Relaxed structures: WTiC2

In WTiC2, every Ti atom was replaced by Zr, Hf or Ta. Each began in the structure of WTiC2, and the atoms and the lattice relaxed within its symmetry.

WZrC2 (R-3m), held on the lattice of WTiC2, relaxed in LDA (VASP):
{"group": "R-3m", "cell": {"a": 3.029, "c": 14.919}, "sites": [["C", "6c", 0, 0, 0.2552], ["W", "3a", 0, 0, 0], ["Zr", "3b", 0, 0, 0.5]]}
